Relaxed structures: CeNi2Al3

In CeNi2Al3, one Ce atom in 6 was replaced by K, Sr or Lu. All runs used one cell of 36 atoms, in which the atoms and the lattice relaxed.

K substituting for Ce in CeNi2Al3 (P6/mmm), 1 in 6, relaxed in r2SCAN:
{"group": "R-3m", "cell": {"a": 9.178, "c": 23.994}, "sites": [["Al", "18h", 0.0007, 0.5003, 0.0849], ["Al", "18h", 0.0053, 0.5027, 0.4148], ["Al", "18h", 0.0058, 0.5029, 0.25], ["Ce", "3b", 0, 0, 0.5], ["Ce", "6c", 0, 0, 0.1668], ["Ce", "6c", 0, 0, 0.3343], ["K", "3a", 0, 0, 0], ["Ni", "18f", 0, 0.3434, 0], ["Ni", "18g", 0, 0.3426, 0.5]]}

K substituting for Ce in CeNi2Al3 (P6/mmm), 1 in 6, relaxed in PBEsol:
{"group": "R-3m", "cell": {"a": 9.144, "c": 23.853}, "sites": [["Al", "18h", 0.0008, 0.5004, 0.0854], ["Al", "18h", 0.0049, 0.5025, 0.4144], ["Al", "18h", 0.0054, 0.5027, 0.25], ["Ce", "3b", 0, 0, 0.5], ["Ce", "6c", 0, 0, 0.1668], ["Ce", "6c", 0, 0, 0.3344], ["K", "3a", 0, 0, 0], ["Ni", "18f", 0, 0.3455, 0], ["Ni", "18g", 0, 0.3439, 0.5]]}

Sr substituting for Ce in CeNi2Al3 (P6/mmm), 1 in 6, relaxed in r2SCAN:
{"group": "R-3m", "cell": {"a": 9.149, "c": 24.096}, "sites": [["Al", "18h", 0.0003, 0.5002, 0.0844], ["Al", "18h", 0.0037, 0.5019, 0.4157], ["Al", "18h", 0.0038, 0.5019, 0.25], ["Ce", "3b", 0, 0, 0.5], ["Ce", "6c", 0, 0, 0.1668], ["Ce", "6c", 0, 0, 0.3337], ["Ni", "18f", 0, 0.3418, 0], ["Ni", "18g", 0, 0.3381, 0.5], ["Sr", "3a", 0, 0, 0]]}

Sr substituting for Ce in CeNi2Al3 (P6/mmm), 1 in 6, relaxed in PBEsol:
{"group": "R-3m", "cell": {"a": 9.112, "c": 23.965}, "sites": [["Al", "18h", 0.0004, 0.5002, 0.0848], ["Al", "18h", 0.0034, 0.5017, 0.4154], ["Al", "18h", 0.0035, 0.5018, 0.25], ["Ce", "3b", 0, 0, 0.5], ["Ce", "6c", 0, 0, 0.1667], ["Ce", "6c", 0, 0, 0.3338], ["Ni", "18f", 0, 0.3433, 0], ["Ni", "18g", 0, 0.3391, 0.5], ["Sr", "3a", 0, 0, 0]]}

Lu substituting for Ce in CeNi2Al3 (P6/mmm), 1 in 6, relaxed in r2SCAN:
{"group": "R-3m", "cell": {"a": 9.08, "c": 24.027}, "sites": [["Al", "18h", 0, 0.5, 0.9174], ["Al", "18h", 0, 0.5, 0.5838], ["Al", "18h", 0, 0.5, 0.2502], ["Ce", "3b", 0, 0, 0.5], ["Ce", "6c", 0, 0, 0.1674], ["Ce", "6c", 0, 0, 0.3334], ["Lu", "3a", 0, 0, 0], ["Ni", "18f", 0, 0.3274, 0], ["Ni", "18g", 0, 0.3348, 0.5]]}

Lu substituting for Ce in CeNi2Al3 (P6/mmm), 1 in 6, relaxed in PBEsol:
{"group": "R-3m", "cell": {"a": 9.047, "c": 23.909}, "sites": [["Al", "18h", 0.0001, 0.5, 0.9175], ["Al", "18h", 0.0002, 0.5001, 0.4163], ["Al", "18h", 0.0002, 0.5001, 0.2501], ["Ce", "3b", 0, 0, 0.5], ["Ce", "6c", 0, 0, 0.1674], ["Ce", "6c", 0, 0, 0.3334], ["Lu", "3a", 0, 0, 0], ["Ni", "18f", 0, 0.3271, 0], ["Ni", "18g", 0, 0.3343, 0.5]]}
